Relaxed structures: CaCu2Si2

In CaCu2Si2, every Ca atom was replaced by La or Lu. Each began in the structure of CaCu2Si2, and the atoms and the lattice relaxed within its symmetry.

LaCu2Si2 (I4/mmm), relaxed in PBE (GPAW):
{"group": "I4/mmm", "cell": {"a": 4.169, "c": 9.969}, "sites": [["Cu", "4d", 0, 0.5, 0.25], ["La", "2a", 0, 0, 0], ["Si", "4e", 0, 0, 0.3779]]}

LuCu2Si2 (I4/mmm), relaxed in PBE (GPAW):
{"group": "I4/mmm", "cell": {"a": 3.921, "c": 10.053}, "sites": [["Cu", "4d", 0, 0.5, 0.25], ["Lu", "2a", 0, 0, 0], ["Si", "4e", 0, 0, 0.3845]]}

LuCu2Si2 (I4/mmm), held on the lattice of CaCu2Si2, relaxed in PBE (GPAW):
{"group": "I4/mmm", "cell": {"a": 4.078, "c": 9.934}, "sites": [["Cu", "4d", 0, 0.5, 0.25], ["Lu", "2a", 0, 0, 0], ["Si", "4e", 0, 0, 0.3818]]}
